Relaxed structures: MnFeGe

In MnFeGe, one Fe atom in 8 was replaced by Al, Co or Os. All runs used one cell of 24 atoms, in which the atoms and the lattice relaxed.

Al substituting for Fe in MnFeGe (Pmmn), 1 in 8, spin-polarized, relaxed in r2SCAN:
{"group": "Fmm2", "cell": {"a": 7.805, "b": 12.656, "c": 13.153}, "sites": [["Al", "4a", 0, 0, 0.0089], ["Fe", "4a", 0, 0, 0.51], ["Fe", "8c", 0, 0.2496, 0.0087], ["Fe", "16e", 0.25, 0.1252, 0.9908], ["Ge", "8b", 0.25, 0.25, 0.132], ["Ge", "8c", 0, 0.1229, 0.3671], ["Ge", "8c", 0, 0.1325, 0.862], ["Ge", "8d", 0.2467, 0, 0.6367], ["Mn", "8b", 0.25, 0.25, 0.3222], ["Mn", "8c", 0, 0.1254, 0.6755], ["Mn", "8c", 0, 0.1283, 0.1771], ["Mn", "8d", 0.2419, 0, 0.8276]]}

Al substituting for Fe in MnFeGe (Pmmn), 1 in 8, spin-polarized, relaxed in PBEsol:
{"group": "Fmm2", "cell": {"a": 7.486, "b": 12.64, "c": 12.864}, "sites": [["Al", "4a", 0, 0, 0.0101], ["Fe", "4a", 0, 0, 0.5084], ["Fe", "8c", 0, 0.2483, 0.5071], ["Fe", "16e", 0.2487, 0.124, 0.9925], ["Ge", "8b", 0.25, 0.25, 0.1328], ["Ge", "8c", 0, 0.1223, 0.3648], ["Ge", "8c", 0, 0.1327, 0.8616], ["Ge", "8d", 0.2422, 0, 0.6394], ["Mn", "8b", 0.25, 0.25, 0.32], ["Mn", "8c", 0, 0.1257, 0.1773], ["Mn", "8c", 0, 0.1275, 0.6763], ["Mn", "8d", 0.2386, 0, 0.8263]]}

Co substituting for Fe in MnFeGe (Pmmn), 1 in 8, spin-polarized, relaxed in r2SCAN:
{"group": "Fmm2", "cell": {"a": 7.809, "b": 12.479, "c": 13.163}, "sites": [["Co", "4a", 0, 0, 0.0106], ["Fe", "4a", 0, 0, 0.5091], ["Fe", "8c", 0, 0.2496, 0.5092], ["Fe", "16e", 0.2492, 0.1252, 0.4904], ["Ge", "8b", 0.25, 0.25, 0.1331], ["Ge", "8c", 0, 0.1248, 0.3664], ["Ge", "8c", 0, 0.1249, 0.8674], ["Ge", "8d", 0.2491, 0, 0.6328], ["Mn", "8b", 0.25, 0.25, 0.3222], ["Mn", "8c", 0, 0.1245, 0.6792], ["Mn", "8c", 0, 0.1246, 0.1774], ["Mn", "8d", 0.25, 0, 0.3218]]}

Co substituting for Fe in MnFeGe (Pmmn), 1 in 8, spin-polarized, relaxed in PBEsol:
{"group": "Fmm2", "cell": {"a": 7.551, "b": 12.428, "c": 12.86}, "sites": [["Co", "4a", 0, 0, 0.0078], ["Fe", "4a", 0, 0, 0.5081], ["Fe", "8c", 0, 0.25, 0.0082], ["Fe", "16e", 0.2489, 0.1257, 0.4916], ["Ge", "8b", 0.25, 0.25, 0.135], ["Ge", "8c", 0, 0.1243, 0.8659], ["Ge", "8c", 0, 0.125, 0.3652], ["Ge", "8d", 0.2483, 0, 0.1337], ["Mn", "8b", 0.25, 0.25, 0.3226], ["Mn", "8c", 0, 0.1239, 0.6786], ["Mn", "8c", 0, 0.1256, 0.1779], ["Mn", "8d", 0.2494, 0, 0.3218]]}

Os substituting for Fe in MnFeGe (Pmmn), 1 in 8, spin-polarized, relaxed in r2SCAN:
{"group": "Fmm2", "cell": {"a": 7.778, "b": 12.962, "c": 13.127}, "sites": [["Fe", "4a", 0, 0, 0.5078], ["Fe", "8c", 0, 0.2485, 0.0085], ["Fe", "16e", 0.2437, 0.1287, 0.4921], ["Ge", "8b", 0.25, 0.25, 0.1341], ["Ge", "8c", 0, 0.1255, 0.3671], ["Ge", "8c", 0, 0.128, 0.8655], ["Ge", "8d", 0.2491, 0, 0.1322], ["Mn", "8b", 0.25, 0.25, 0.3238], ["Mn", "8c", 0, 0.1247, 0.6748], ["Mn", "8c", 0, 0.1275, 0.1781], ["Mn", "8d", 0.2488, 0, 0.8245], ["Os", "4a", 0, 0, 0.0063]]}

Os substituting for Fe in MnFeGe (Pmmn), 1 in 8, spin-polarized, relaxed in PBEsol:
{"group": "Fmm2", "cell": {"a": 7.614, "b": 12.512, "c": 12.935}, "sites": [["Fe", "4a", 0, 0, 0.5077], ["Fe", "8c", 0, 0.2471, 0.0088], ["Fe", "16e", 0.2437, 0.129, 0.4918], ["Ge", "8b", 0.25, 0.25, 0.1358], ["Ge", "8c", 0, 0.1259, 0.366], ["Ge", "8c", 0, 0.129, 0.8621], ["Ge", "8d", 0.2477, 0, 0.635], ["Mn", "8b", 0.25, 0.25, 0.3215], ["Mn", "8c", 0, 0.1253, 0.6766], ["Mn", "8c", 0, 0.1265, 0.18], ["Mn", "8d", 0.2496, 0, 0.8238], ["Os", "4a", 0, 0, 0.0057]]}
